Relaxed structures: BeSe

Biaxial strain was applied to BeSe in the (0001) plane. Positive strain is tensile. The atoms and the rest of the lattice relaxed, so that the only stress is the imposed one.

BeSe (P63mc), -3% biaxial strain in the (0001) plane, relaxed in PBEsol (VASP):
{"group": "P6_3mc", "cell": {"a": 3.511, "c": 6.036}, "sites": [["Be", "2b", "1/3", "2/3", 0.0033], ["Se", "2b", "1/3", "2/3", 0.3717]]}

BeSe (P63mc), -1.5% biaxial strain in the (0001) plane, relaxed in PBEsol (VASP):
{"group": "P6_3mc", "cell": {"a": 3.565, "c": 6.003}, "sites": [["Be", "2b", "1/3", "2/3", 0.0019], ["Se", "2b", "1/3", "2/3", 0.3731]]}

BeSe (P63mc), +1.5% biaxial strain in the (0001) plane, relaxed in PBEsol (VASP):
{"group": "P6_3mc", "cell": {"a": 3.673, "c": 5.94}, "sites": [["Be", "2b", "1/3", "2/3", 0.9995], ["Se", "2b", "1/3", "2/3", 0.3755]]}

BeSe (P63mc), +3% biaxial strain in the (0001) plane, relaxed in PBEsol (VASP):
{"group": "P6_3mc", "cell": {"a": 3.728, "c": 5.91}, "sites": [["Be", "2b", "1/3", "2/3", 0.9984], ["Se", "2b", "1/3", "2/3", 0.3766]]}

BeSe (P63mc), +3% biaxial strain in the (0001) plane, other dimensions held, relaxed in PBEsol (VASP):
{"group": "P6_3mc", "cell": {"a": 3.728, "c": 5.971}, "sites": [["Be", "2b", "1/3", "2/3", 0.999], ["Se", "2b", "1/3", "2/3", 0.376]]}
